PdAuCoSn2 (P3m1)

This crystal was derived from PdAuNiSn2 (P3m1; itself made from Pd2AuSn2 by substitution) by replacing Ni by Co.

Method
Our DFT code relaxed the cell in r2SCAN, with our DFT code's soft PAW datasets, plane waves to 500 eV, Gaussian smearing of 0.1 eV. A copy was also relaxed with the hybrid HSE06 (our DFT code) and PBEsol (our DFT code).

Computing times, on virtual CPUs of a shared AMD EPYC server
Method | k-points | One run
r2SCAN (our DFT code) | 9×9×7 | 84 s on 1 CPU
PBEsol (our DFT code) | 9×9×7 | 46 s on 1 CPU
r2SCAN+rVV10 (our DFT code) | 9×9×7 | 36 s on 1 CPU
MS1 (VASP) | 9×9×7 | not given
HSE06 (our DFT code) | 7×7×6 | 48 s on 4 CPUs
RPA@r2SCAN (VASP) | n/a | not given
One run is the wall time to compute the 5-atom cell from scratch, at fixed geometry with those k-points, plus any analysis of its bands, orbitals and charges, which differs between methods. The RPA's time for a cell covers about twenty starts of its program, on the primitive cell and several k-meshes, which count as one run.

The properties listed below are for a state with no moment on Co. HSE06 tends to make a metal's bands too wide and its moments too large, so a GGA is often nearer to measurement. The density of states is a broadened average over interpolated bands, and can be 20% or more from the value at the Fermi level itself.

Structure
The crystal is trigonal, P3m1 (No. 156), with a = 4.349 Å, c = 5.512 Å. Its sites are Co 1a (0, 0, 0.515); Pd 1b (1/3, 2/3, 0.779); Sn 1b (1/3, 2/3, 0.275), 1c (2/3, 1/3, 0.650); Au 1a (0, 0, 0.030).

Properties
Property | r2SCAN | HSE06 | PBEsol
Formation energy (eV/atom) | −0.072 | −0.061 | −0.197
Volume per atom (Å³) | 18.06 | 17.90 | 17.76
Bulk modulus (GPa) | n/a | 131 | 135
Density of states at E_F (states/eV per atom) | 0.48 | 0.35 | 0.52
Shear modulus (GPa) | n/a | 34 | 35
Debye temperature from elasticity (K) | n/a | 225 | 229

It has no band gap in r2SCAN, and the states at the Fermi level are mainly Co d and Sn p. It has none in HSE06 either. BLYP in the program VASP disagrees on the volume per atom, giving 20.12 Å³.

Stability
At 0 K, r2SCAN finds no imaginary vibration at the zone centre. The RPA's numerical error is about 5 meV per atom in a crystal with a clear gap and 15 in one without, or at times three times that, so it doesn't resolve smaller differences. Its formation energies count from magnetic elements whose own energies can be 0.1 to 0.2 eV per atom off. In RPA@r2SCAN (VASP), at the r2SCAN geometry, this crystal's formation energy from the elements is −0.164 eV/atom.